Relaxed structures: Mo3Sb

Biaxial strain was applied to Mo3Sb in the (001) plane. Positive strain is tensile. The atoms and the rest of the lattice relaxed, so that the only stress is the imposed one.

Mo3Sb (Pm-3n), +1% biaxial strain in the (001) plane, relaxed in r2SCAN (VASP):
{"group": "P4_2/mmc", "cell": {"a": 5.146, "c": 5.06}, "sites": [["Mo", "2e", 0, 0, 0.25], ["Mo", "4k", 0.2506, 0.5, 0.5], ["Sb", "2c", 0, 0.5, 0]]}

Mo3Sb (Pm-3n), +1% biaxial strain in the (001) plane, relaxed in PBEsol (VASP):
{"group": "P4_2/mmc", "cell": {"a": 5.114, "c": 5.028}, "sites": [["Mo", "2e", 0, 0, 0.25], ["Mo", "4k", 0.2504, 0.5, 0.5], ["Sb", "2c", 0, 0.5, 0]]}

Mo3Sb (Pm-3n), +2% biaxial strain in the (001) plane, relaxed in r2SCAN (VASP):
{"group": "P4_2/mmc", "cell": {"a": 5.197, "c": 5.027}, "sites": [["Mo", "2e", 0, 0, 0.25], ["Mo", "4k", 0.2515, 0.5, 0.5], ["Sb", "2c", 0, 0.5, 0]]}

Mo3Sb (Pm-3n), +2% biaxial strain in the (001) plane, relaxed in PBEsol (VASP):
{"group": "P4_2/mmc", "cell": {"a": 5.165, "c": 4.994}, "sites": [["Mo", "2e", 0, 0, 0.25], ["Mo", "4k", 0.251, 0.5, 0.5], ["Sb", "2c", 0, 0.5, 0]]}

Mo3Sb (Pm-3n), +3% biaxial strain in the (001) plane, relaxed in r2SCAN (VASP):
{"group": "P4_2/mmc", "cell": {"a": 5.247, "c": 4.994}, "sites": [["Mo", "2e", 0, 0, 0.25], ["Mo", "4k", 0.2524, 0.5, 0.5], ["Sb", "2c", 0, 0.5, 0]]}

Mo3Sb (Pm-3n), +3% biaxial strain in the (001) plane, relaxed in PBEsol (VASP):
{"group": "P4_2/mmc", "cell": {"a": 5.216, "c": 4.96}, "sites": [["Mo", "2e", 0, 0, 0.25], ["Mo", "4k", 0.2519, 0.5, 0.5], ["Sb", "2c", 0, 0.5, 0]]}

Mo3Sb (Pm-3n), +3% biaxial strain in the (001) plane, other dimensions held, relaxed in r2SCAN (VASP):
{"group": "P4_2/mmc", "cell": {"a": 5.247, "c": 5.095}, "sites": [["Mo", "2e", 0, 0, 0.25], ["Mo", "4k", 0.2516, 0.5, 0.5], ["Sb", "2c", 0, 0.5, 0]]}

Mo3Sb (Pm-3n), +3% biaxial strain in the (001) plane, other dimensions held, relaxed in PBEsol (VASP):
{"group": "P4_2/mmc", "cell": {"a": 5.216, "c": 5.064}, "sites": [["Mo", "2e", 0, 0, 0.25], ["Mo", "4k", 0.251, 0.5, 0.5], ["Sb", "2c", 0, 0.5, 0]]}
